Relaxed structures: TiNbAl6

One point defect at a time was put into TiNbAl6: Ti vacancy; Al-on-Ti antisite; Nb vacancy. The perfect cell has 32 atoms. Its lattice was held, and the atoms relaxed.

A neutral Ti vacancy in TiNbAl6 (Cmmm), 32-atom cell, relaxed in PBEsol (VASP):
{"group": "Cmmm", "cell": {"a": 10.798, "b": 10.803, "c": 8.573}, "sites": [["Al", "2c", 0, 0.5, 0.5], ["Al", "2d", 0, 0, 0.5], ["Al", "4f", 0.25, 0.25, 0.5], ["Al", "4g", 0.2391, 0, 0], ["Al", "4i", 0, 0.2388, 0], ["Al", "16r", 0.1242, 0.3756, 0.2481], ["Al", "16r", 0.1266, 0.1274, 0.2542], ["Nb", "4e", 0.25, 0.25, 0], ["Nb", "4h", 0.2486, 0, 0.5], ["Ti", "2b", 0, 0.5, 0], ["Ti", "4j", 0, 0.2478, 0.5]]}

A neutral Al-on-Ti antisite in TiNbAl6 (Cmmm), 32-atom cell, relaxed in PBEsol (VASP):
{"group": "Cmmm", "cell": {"a": 10.798, "b": 10.803, "c": 8.573}, "sites": [["Al", "2a", 0, 0, 0], ["Al", "2c", 0, 0.5, 0.5], ["Al", "2d", 0, 0, 0.5], ["Al", "4f", 0.25, 0.25, 0.5], ["Al", "4g", 0.2472, 0.5, 0], ["Al", "4i", 0, 0.2542, 0], ["Al", "16r", 0.124, 0.3757, 0.2496], ["Al", "16r", 0.1268, 0.1275, 0.2518], ["Nb", "4e", 0.25, 0.25, 0], ["Nb", "4h", 0.2484, 0, 0.5], ["Ti", "2b", 0, 0.5, 0], ["Ti", "4j", 0, 0.2476, 0.5]]}

A neutral Nb vacancy in TiNbAl6 (Cmmm), 32-atom cell, relaxed in PBEsol (VASP):
{"group": "Cmmm", "cell": {"a": 10.798, "b": 10.803, "c": 8.573}, "sites": [["Al", "2a", 0, 0, 0], ["Al", "2b", 0, 0.5, 0], ["Al", "4e", 0.25, 0.25, 0], ["Al", "4h", 0.2386, 0, 0.5], ["Al", "4j", 0, 0.2391, 0.5], ["Al", "16r", 0.1244, 0.3758, 0.2514], ["Al", "16r", 0.1282, 0.1274, 0.2486], ["Nb", "2c", 0, 0.5, 0.5], ["Nb", "4i", 0, 0.2474, 0], ["Ti", "4f", 0.25, 0.25, 0.5], ["Ti", "4g", 0.2471, 0, 0]]}
